Crystal record: PdPtSn4 (P4/mmm)

This crystal was built from PdAuSn4 (P4/mmm) by replacing Au by Pt.

Method
We optimised the atoms and lattice with plane-wave r2SCAN in our DFT code, keeping the symmetry. For comparison we relaxed it with the hybrid HSE06 (our DFT code).

Computing times, on virtual CPUs of a shared AMD EPYC server
Method | k-points | One run
r2SCAN (our DFT code) | 7×7×5 | 30 s on 1 CPU
mBEEF (VASP) | 7×7×5 | not given
r2SCAN+SOC (our DFT code) | 7×7×5 | 64 s on 1 CPU
HSE06 (our DFT code) | 6×6×4 | 71 s on 2 CPUs
HISS+SOC (our DFT code) | 6×6×4 | 2.7 min on 8 CPUs
PBEsol+DMFT (w2dynamics) | 8×8×6 | not given
One run is the wall time to compute the 6-atom cell from scratch, at fixed geometry with those k-points, plus any analysis of its bands, orbitals and charges, which differs between methods. DMFT's k-points and times are for primitive cells, which can have fewer atoms, and one run covers its bands and all the iterations of its loop.

The plasma energy is the unscreened one, from the bands' slopes on the Fermi surface, which was sampled on a fine grid of its own, and not on the k-mesh. It is not the plasmon's energy, which is shifted by transitions between bands. Among metals that have been measured, Drude fits to optical data mostly come within 10% of such values for simple and noble metals. They are up to about 40% lower for transition metals and their compounds, and lower still for strongly correlated ones. The mean over directions is a root mean square. Spin-orbit coupling can matter with Pt: in tests on metals with 5d elements, it lowered the plasma energy by 5% typically and 17% at most. The resistivity is only the part that phonons cause in a perfect, ordered crystal, by the Boltzmann equation with harmonic phonons and no thermal expansion. In tests, half of 74 compounds measured 1.1 to 2 times r2SCAN's value, or 1.2 to 2.1 times PBEsol's, in part from their defects. A quarter measured more, carbides often several times as much, and a few about a third less than was computed. Spin-orbit coupling is left out, and can matter with Pt: in tests with Ta, W, Re, Ir and Pt, leaving it out put the resistivity 4 to 36% low. The mean over directions is the inverse of the mean conductivity, and is near a polycrystal's value. HSE06 tends to make a metal's bands too wide and its moments too large, so a GGA is often nearer to measurement.

Structure
The crystal is tetragonal (P4/mmm). Its primitive cell in POSCAR format:
PdPtSn4
1.0
4.5826 0 0
0 4.5826 0
0 0 6.5016
Pd Sn Pt
1 4 1
Direct
0 0 0
0 0.5 0.2498
0 0.5 0.7502
0.5 0 0.2498
0.5 0 0.7502
0.5 0.5 0.5

Properties
Method | Formation energy (eV/atom) | Volume per atom (Å³) | Resistivity from phonons at 300 K (mean over directions), in μΩ cm | Drude plasma energy (mean over directions), in eV
r2SCAN | −0.388 | 22.76 | 12.5 | 5.94
HSE06 | −0.481 | 22.50 | n/a | n/a

It has no band gap in r2SCAN. It has none in HSE06 or HISS+SOC either. Dynamical mean-field theory (PBEsol+DMFT in w2dynamics; U = 5.1 eV and J = 0.7 eV on Pd d) describes the paramagnet at 600 K. Such results depend on U and J. The paramagnet is a Fermi liquid. It has a mass enhancement of 1.0 and no large unscreened d moment.

Stability
At 0 K, r2SCAN finds no imaginary vibration in a supercell of 108 atoms.